Orthorhombic NaCuVO4 from first principles

The starting structure is that of LiCuVO4 (Cmcm), with Li replaced by Na.

We optimised the atoms and lattice with plane-wave PBEsol in GPAW, keeping the symmetry. We then ran LAK (VASP) on the result. For comparison we relaxed it with the machine-learned potential PET-OMat-S.

Computing times, on virtual CPUs of a shared server
Method | k-points | One run
PBEsol (GPAW) | 7×7×5 | 5.6 min on 8 CPUs
LAK (VASP) | 7×7×5 | not given
PET-OMat-S | n/a | under 1 s on 1 CPU
One run is the wall time to compute the 14-atom cell from scratch, at fixed geometry with those k-points, plus any analysis of its bands, orbitals and charges, which differs between methods.

A machine-learned potential finds that this structure, once disturbed, distorts and gains at least 54 meV per atom. The density of states is a broadened average over interpolated bands, and can be 20% or more from the value at the Fermi level itself. The spins were started parallel, and another order may lie lower.

data_NaCuVO4
_symmetry_space_group_name_H-M 'Cmcm'
_symmetry_Int_Tables_number 63
_cell_length_a 5.611
_cell_length_b 8.538
_cell_length_c 6.882
_cell_angle_alpha 90
_cell_angle_beta 90
_cell_angle_gamma 90
loop_
_atom_site_label
_atom_site_fract_x
_atom_site_fract_y
_atom_site_fract_z
O1 0 0.218 0.0541
O2 0.2529 0.4563 0.25
Na1 0 0.689 0.25
V1 0 0.3383 0.25
Cu1 0 0 0

Property | Method and value
Band gap (eV) | PBEsol gives 0.00, LAK gives 0.60
Formation energy (eV/atom) | PBEsol gives −1.706
Spin moment per atom (μB) | PBEsol gives 0.14, LAK gives 0.14
Volume per atom (Å³) | PBEsol gives 11.77, PET-OMat-S gives 12.54
Density of states within 0.4 eV of E_F (states/eV per atom) | PBEsol gives 0.30

It has no band gap in PBEsol, and the states at the Fermi level are mainly Cu d and O p. In Quantum ESPRESSO, PBEsol converged to another spin state. Local-orbital PBE in the program SIESTA disagrees on the density of states within 0.4 eV of E_F, giving 0.45 states/eV per atom.

At 0 K, PET-OMat-S finds it unstable, with imaginary vibration at the zone centre (down to 97i cm⁻¹).